Relaxed structures: In3Ga3PSb5

In In3Ga3PSb5, one In atom in 9 (next to 1 P and 3 Sb) was replaced by Cd, Hg or Pb. All runs used one cell of 36 atoms, in which the atoms and the lattice relaxed.

Cd substituting for In (next to 1 P and 3 Sb) in In3Ga3PSb5 (Cm), 1 in 9, relaxed in r2SCAN:
36
Lattice="7.3006 -6.5449 -0.0157 -7.3006 -6.5449 0.0157 5.3339 0 -11.3595" pbc="T T T"
Ga 5.066 -8.708 -11.288
Ga 12.393 -6.545 -11.268
Ga 5.066 -4.382 -11.288
P 2.726 -8.741 -10.874
P 10.073 -6.545 -10.86
P 2.726 -4.348 -10.874
In 9.385 -8.704 -9.61
In 2.087 -6.545 -9.608
In 9.385 -4.386 -9.61
Sb 6.575 -8.725 -9.065
Sb 6.575 -4.365 -9.065
Sb -0.705 -6.545 -9.03
Ga -1.26 -8.731 -7.612
Ga 6.038 -6.545 -7.632
Ga -1.26 -4.359 -7.612
Sb 3.443 -10.907 -7.094
Sb 3.443 -6.545 -7.102
Sb 3.443 -2.183 -7.094
Ga 2.751 -8.731 -5.737
Ga -4.564 -6.545 -5.729
Ga 2.751 -4.359 -5.737
Sb 0.138 -8.717 -5.364
Sb 7.43 -6.545 -5.381
Sb 0.138 -4.373 -5.364
In -0.636 -10.899 -3.788
In -0.612 -6.545 -3.753
In -0.636 -2.19 -3.788
Sb 3.914 -8.664 -3.373
Sb -3.385 -6.545 -3.353
Sb 3.914 -4.426 -3.373
In -3.975 -8.766 -1.706
In -3.975 -4.324 -1.706
Cd 3.332 -6.545 -1.616
Sb 0.532 -10.904 -1.219
Sb 0.562 -6.545 -1.209
Sb 0.532 -2.185 -1.219

Cd substituting for In (next to 1 P and 3 Sb) in In3Ga3PSb5 (Cm), 1 in 9, relaxed in PBEsol:
36
Lattice="7.252 -6.5274 -0.0072 -7.252 -6.5274 0.0072 5.2853 0 -11.28" pbc="T T T"
Ga 5.022 -8.684 -11.217
Ga 12.298 -6.527 -11.189
Ga 5.022 -4.371 -11.217
P 2.69 -8.717 -10.798
P 9.983 -6.527 -10.777
P 2.69 -4.337 -10.798
In 9.312 -8.682 -9.538
In 2.063 -6.527 -9.547
In 9.312 -4.372 -9.538
Sb 6.519 -8.701 -9.004
Sb -0.712 -6.527 -8.978
Sb 6.519 -4.354 -9.004
Ga -1.256 -8.708 -7.568
Ga 5.994 -6.527 -7.579
Ga -1.256 -4.347 -7.568
Sb 3.407 -6.527 -7.052
Sb 3.409 -10.876 -7.044
Sb 3.409 -2.178 -7.044
Ga 2.731 -8.707 -5.69
Ga -4.54 -6.527 -5.696
Ga 2.731 -4.347 -5.69
Sb 0.127 -8.694 -5.326
Sb 7.367 -6.527 -5.331
Sb 0.127 -4.36 -5.326
In -0.64 -10.868 -3.764
In -0.64 -2.187 -3.764
In -0.611 -6.527 -3.731
Sb 3.874 -8.628 -3.329
Sb -3.37 -6.527 -3.329
Sb 3.874 -4.427 -3.329
In -3.941 -8.743 -1.706
In -3.941 -4.312 -1.706
Cd 3.318 -6.527 -1.597
Sb 0.532 -10.876 -1.214
Sb 0.571 -6.527 -1.205
Sb 0.532 -2.179 -1.214

Cd substituting for In (next to 1 P and 3 Sb) in In3Ga3PSb5 (Cm), 1 in 9, relaxed in HSE06:
36
Lattice="7.309 -6.5283 -0.0141 -7.309 -6.5283 0.0141 5.3374 0 -11.391" pbc="T T T"
Ga 5.07 -8.686 -11.32
Ga 12.406 -6.528 -11.298
Ga 5.07 -4.371 -11.32
P 2.719 -8.721 -10.903
P 10.076 -6.528 -10.885
P 2.719 -4.336 -10.903
In 9.393 -8.68 -9.629
In 2.083 -6.528 -9.634
In 9.393 -4.376 -9.629
Sb 6.582 -8.702 -9.095
Sb -0.707 -6.528 -9.062
Sb 6.582 -4.355 -9.095
Ga 6.042 -6.528 -7.654
Ga -1.262 -8.71 -7.635
Ga -1.262 -4.347 -7.635
Sb 3.442 -10.879 -7.116
Sb 3.437 -6.528 -7.129
Sb 3.442 -2.178 -7.116
Ga 2.748 -8.708 -5.745
Ga -4.575 -6.528 -5.737
Ga 2.748 -4.349 -5.745
Sb 0.129 -8.693 -5.38
Sb 7.431 -6.528 -5.395
Sb 0.129 -4.363 -5.38
In -0.628 -10.871 -3.794
In -0.614 -6.528 -3.76
In -0.628 -2.185 -3.794
Sb 3.931 -8.643 -3.388
Sb -3.384 -6.528 -3.362
Sb 3.931 -4.413 -3.388
In -3.976 -8.746 -1.705
In -3.976 -4.311 -1.705
Cd 3.334 -6.528 -1.616
Sb 0.539 -10.876 -1.232
Sb 0.558 -6.528 -1.223
Sb 0.539 -2.181 -1.232

Hg substituting for In (next to 1 P and 3 Sb) in In3Ga3PSb5 (Cm), 1 in 9, relaxed in r2SCAN:
36
Lattice="7.302 -6.5394 -0.0195 -7.302 -6.5394 0.0195 5.3409 0 -11.3627" pbc="T T T"
Ga 5.076 -8.703 -11.293
Ga 12.402 -6.539 -11.283
Ga 5.076 -4.376 -11.293
P 2.736 -8.733 -10.876
P 10.083 -6.539 -10.855
P 2.736 -4.346 -10.876
In 9.392 -8.703 -9.61
In 2.09 -6.539 -9.61
In 9.392 -4.376 -9.61
Sb 6.583 -8.716 -9.072
Sb 6.583 -4.363 -9.072
Sb -0.702 -6.539 -9.034
Ga -1.257 -8.725 -7.617
Ga 6.044 -6.539 -7.639
Ga -1.257 -4.354 -7.617
Sb 3.452 -10.895 -7.091
Sb 3.45 -6.539 -7.106
Sb 3.452 -2.184 -7.091
Ga 2.752 -8.718 -5.736
Ga -4.56 -6.539 -5.726
Ga 2.752 -4.361 -5.736
Sb 0.14 -8.712 -5.369
Sb 7.439 -6.539 -5.389
Sb 0.14 -4.367 -5.369
In -0.635 -10.894 -3.794
In -0.612 -6.539 -3.767
In -0.635 -2.185 -3.794
Sb 3.916 -8.645 -3.368
Sb 3.916 -4.434 -3.368
Sb -3.383 -6.539 -3.348
In -3.978 -8.763 -1.7
In -3.978 -4.316 -1.7
Hg 3.323 -6.539 -1.579
Sb 0.531 -10.895 -1.224
Sb 0.559 -6.539 -1.219
Sb 0.531 -2.184 -1.224

Hg substituting for In (next to 1 P and 3 Sb) in In3Ga3PSb5 (Cm), 1 in 9, relaxed in PBEsol:
36
Lattice="7.2587 -6.5235 -0.012 -7.2587 -6.5235 0.012 5.2975 0 -11.3211" pbc="T T T"
Ga 5.04 -8.681 -11.255
Ga 5.04 -4.366 -11.255
Ga 12.319 -6.524 -11.236
P 2.704 -8.711 -10.837
P 10 -6.524 -10.815
P 2.704 -4.336 -10.837
In 9.329 -8.683 -9.573
In 2.071 -6.524 -9.583
In 9.329 -4.364 -9.573
Sb 6.534 -8.695 -9.038
Sb -0.708 -6.524 -9.008
Sb 6.534 -4.352 -9.038
Ga -1.252 -8.704 -7.596
Ga 6.005 -6.524 -7.609
Ga -1.252 -4.343 -7.596
Sb 3.419 -10.868 -7.068
Sb 3.415 -6.524 -7.084
Sb 3.419 -2.179 -7.068
Ga 2.736 -8.696 -5.714
Ga -4.535 -6.524 -5.714
Ga 2.736 -4.351 -5.714
Sb 7.381 -6.524 -5.358
Sb 0.128 -8.692 -5.348
Sb 0.128 -4.356 -5.348
In -0.637 -10.867 -3.777
In -0.614 -6.524 -3.754
In -0.637 -2.18 -3.777
Sb 3.879 -8.614 -3.344
Sb -3.373 -6.524 -3.339
Sb 3.879 -4.433 -3.344
In -3.948 -8.742 -1.698
In -3.948 -4.305 -1.698
Hg 3.308 -6.524 -1.569
Sb 0.529 -10.869 -1.221
Sb 0.562 -6.524 -1.222
Sb 0.529 -2.178 -1.221

Hg substituting for In (next to 1 P and 3 Sb) in In3Ga3PSb5 (Cm), 1 in 9, relaxed in HSE06:
36
Lattice="7.3051 -6.5215 -0.0105 -7.3051 -6.5215 0.0105 5.329 0 -11.4003" pbc="T T T"
Ga 5.07 -8.677 -11.329
Ga 12.394 -6.521 -11.309
Ga 5.07 -4.366 -11.329
P 2.717 -8.709 -10.915
P 10.06 -6.521 -10.891
P 2.717 -4.334 -10.915
In 9.384 -8.677 -9.631
In 2.074 -6.521 -9.644
In 9.384 -4.366 -9.631
Sb 6.572 -8.692 -9.103
Sb -0.719 -6.521 -9.076
Sb 6.572 -4.351 -9.103
Ga 6.036 -6.521 -7.659
Ga -1.264 -8.701 -7.646
Ga -1.264 -4.342 -7.646
Sb 3.437 -10.866 -7.118
Sb 3.43 -6.521 -7.137
Sb 3.437 -2.177 -7.118
Ga 2.742 -8.694 -5.746
Ga -4.574 -6.521 -5.743
Ga 2.742 -4.349 -5.746
Sb 0.122 -8.685 -5.391
Sb 7.424 -6.521 -5.402
Sb 0.122 -4.357 -5.391
In -0.627 -10.863 -3.801
In -0.612 -6.521 -3.772
In -0.627 -2.18 -3.801
Sb 3.926 -8.624 -3.385
Sb -3.384 -6.521 -3.369
Sb 3.926 -4.419 -3.385
In -3.976 -8.74 -1.702
In -3.976 -4.303 -1.702
Hg 3.331 -6.521 -1.589
Sb 0.535 -10.865 -1.238
Sb 0.562 -6.521 -1.237
Sb 0.535 -2.178 -1.238

Pb substituting for In (next to 1 P and 3 Sb) in In3Ga3PSb5 (Cm), 1 in 9, relaxed in r2SCAN:
36
Lattice="7.3307 -6.619 0.0133 -7.3307 -6.619 -0.0133 5.3108 0 -11.3648" pbc="T T T"
Ga 5.044 -8.841 -11.265
Ga 5.044 -4.397 -11.265
Ga 12.435 -6.619 -11.232
P 2.696 -8.834 -10.871
P 2.696 -4.404 -10.871
P 10.105 -6.619 -10.767
In 2.056 -11.025 -9.576
In 2.061 -6.619 -9.602
In 2.056 -2.213 -9.576
Sb 6.562 -8.82 -9.054
Sb 6.562 -4.418 -9.054
Sb -0.741 -6.619 -9.04
Ga -1.293 -8.833 -7.641
Ga 6.034 -6.619 -7.631
Ga -1.293 -4.405 -7.641
Sb 3.433 -11.035 -7.082
Sb 3.437 -6.619 -7.102
Sb 3.433 -2.203 -7.082
Ga 2.72 -8.823 -5.772
Ga 2.72 -4.415 -5.772
Ga -4.608 -6.619 -5.747
Sb 0.106 -8.832 -5.383
Sb 7.434 -6.619 -5.378
Sb 0.106 -4.406 -5.383
In -0.597 -11.04 -3.807
In -0.663 -6.619 -3.847
In -0.597 -2.198 -3.807
Sb 3.947 -8.903 -3.419
Sb -3.436 -6.619 -3.356
Sb 3.947 -4.335 -3.419
In -3.993 -8.82 -1.695
Pb 3.34 -6.619 -1.703
In -3.993 -4.418 -1.695
Sb 0.526 -11.033 -1.214
Sb 0.406 -6.619 -1.23
Sb 0.526 -2.205 -1.214

Pb substituting for In (next to 1 P and 3 Sb) in In3Ga3PSb5 (Cm), 1 in 9, relaxed in PBEsol:
36
Lattice="7.3022 -6.5987 0.0015 -7.3022 -6.5987 -0.0015 5.3083 0 -11.2951" pbc="T T T"
Ga 5.04 -8.82 -11.192
Ga 12.394 -6.599 -11.196
Ga 5.04 -4.377 -11.192
P 2.704 -8.804 -10.789
P 2.704 -4.394 -10.789
P 10.068 -6.599 -10.738
In 2.057 -10.993 -9.526
In 2.06 -6.599 -9.539
In 2.057 -2.204 -9.526
Sb 6.554 -8.793 -9
Sb -0.735 -6.599 -8.986
Sb 6.554 -4.404 -9
Ga -1.276 -8.804 -7.592
Ga 6.02 -6.599 -7.593
Ga -1.276 -4.393 -7.592
Sb 3.433 -6.599 -7.053
Sb 3.434 -11 -7.042
Sb 3.434 -2.197 -7.042
Ga 2.716 -8.795 -5.735
Ga -4.572 -6.599 -5.7
Ga 2.716 -4.402 -5.735
Sb 7.42 -6.599 -5.354
Sb 0.112 -8.807 -5.342
Sb 0.112 -4.39 -5.342
In -0.581 -11.011 -3.781
In -0.645 -6.599 -3.822
In -0.581 -2.186 -3.781
Sb 3.948 -8.883 -3.385
Sb 3.948 -4.314 -3.385
Sb -3.402 -6.599 -3.318
In -3.974 -8.786 -1.664
Pb 3.309 -6.599 -1.711
In -3.974 -4.412 -1.664
Sb 0.532 -10.997 -1.206
Sb 0.402 -6.599 -1.212
Sb 0.532 -2.2 -1.206

Pb substituting for In (next to 1 P and 3 Sb) in In3Ga3PSb5 (Cm), 1 in 9, relaxed in HSE06:
36
Lattice="7.3221 -6.6189 0.0041 -7.3221 -6.6189 -0.0041 5.3188 0 -11.3683" pbc="T T T"
Ga 5.052 -8.843 -11.276
Ga 5.052 -4.394 -11.276
Ga 12.44 -6.619 -11.242
P 2.698 -8.839 -10.872
P 2.698 -4.399 -10.872
P 10.112 -6.619 -10.757
In 2.064 -11.03 -9.578
In 2.077 -6.619 -9.608
In 2.064 -2.208 -9.578
Sb 6.568 -8.82 -9.059
Sb 6.568 -4.418 -9.059
Sb -0.716 -6.619 -9.034
Ga -1.28 -8.832 -7.636
Ga 6.037 -6.619 -7.636
Ga -1.28 -4.406 -7.636
Sb 3.433 -11.041 -7.089
Sb 3.438 -6.619 -7.103
Sb 3.433 -2.197 -7.089
Ga 2.725 -8.83 -5.777
Ga 2.725 -4.408 -5.777
Ga -4.605 -6.619 -5.738
Sb 0.113 -8.829 -5.373
Sb 7.422 -6.619 -5.373
Sb 0.113 -4.409 -5.373
In -0.596 -11.033 -3.805
In -0.65 -6.619 -3.839
In -0.596 -2.205 -3.805
Sb 3.946 -8.899 -3.421
Sb -3.415 -6.619 -3.353
Sb 3.946 -4.339 -3.421
In -3.982 -8.821 -1.702
Pb 3.334 -6.619 -1.697
In -3.982 -4.417 -1.702
Sb 0.535 -11.035 -1.22
Sb 0.393 -6.619 -1.225
Sb 0.535 -2.203 -1.22
